Tetragonal TiTa4Co5 from first principles

TiTa4Co5 was built from TiTa4Mn5 (P4/mmm) by replacing Mn by Cr, then replacing Cr by Co.

Our DFT code relaxed the cell in PBEsol, with our DFT code's soft PAW datasets, plane waves to 420 eV, Gaussian smearing of 0.1 eV. That geometry also served for the hybrid HSE06 (our DFT code) and the hybrid HSE12s (our DFT code). A copy was also relaxed with the machine-learned potential PET-OMat-S.

Computing times, on virtual CPUs of a shared AMD EPYC server
Method | k-points | One run
PBEsol (our DFT code) | 10×10×2 | 42 s on 1 CPU
r2SCAN (Quantum ESPRESSO) | 10×10×2 | not given
HSE06 (our DFT code) | 10×10×2 | 65 s on 6 CPUs
HSE12s (our DFT code) | 10×10×2 | 60 s on 6 CPUs
PET-OMat-S | n/a | under 1 s on 1 CPU
One run is the wall time to compute the 10-atom cell from scratch, at fixed geometry with those k-points, plus any analysis of its bands, orbitals and charges, which differs between methods.

The cell's proportions changed by 23% as it relaxed. PBEsol: This metal's shear constants change too much with the k-mesh or smearing to give. The properties listed below are for a state with no moment on Co. HSE06 tends to make a metal's bands too wide and its moments too large, so a GGA is often nearer to measurement. HSE12s tends to make a metal's bands too wide and its moments too large, so a GGA is often nearer to measurement. HSE12s is a refit of the screened hybrid HSE06, with more exact exchange of half the range. The density of states is a broadened average over interpolated bands, and can be 20% or more from the value at the Fermi level itself.

data_TiTa4Co5
_symmetry_space_group_name_H-M 'P4/mmm'
_symmetry_Int_Tables_number 123
_cell_length_a 2.797
_cell_length_b 2.797
_cell_length_c 17.136
_cell_angle_alpha 90
_cell_angle_beta 90
_cell_angle_gamma 90
loop_
_atom_site_label
_atom_site_fract_x
_atom_site_fract_y
_atom_site_fract_z
Ti1 0 0 0
Co1 0.5 0.5 0.5
Co2 0.5 0.5 0.0857
Co3 0.5 0.5 0.2963
Ta1 0 0 0.1931
Ta2 0 0 0.3975

Formation energy (eV/atom): PBEsol gives −0.204, PET-OMat-S gives −0.181
Volume per atom (Å³): PBEsol gives 13.41, PET-OMat-S gives 13.93
Bulk modulus (GPa): PBEsol gives 236, PET-OMat-S gives 193
Density of states at E_F (states/eV per atom): PBEsol gives 0.96, HSE06 gives 0.55, HSE12s gives 0.52
Highest phonon at Γ (cm⁻¹): PBEsol gives 283, PET-OMat-S gives 268

It has no band gap in PBEsol, and the states at the Fermi level are mainly Co d and Ta d. It has none in HSE06 or HSE12s either.

At 0 K, PBEsol finds no imaginary vibration at the zone centre.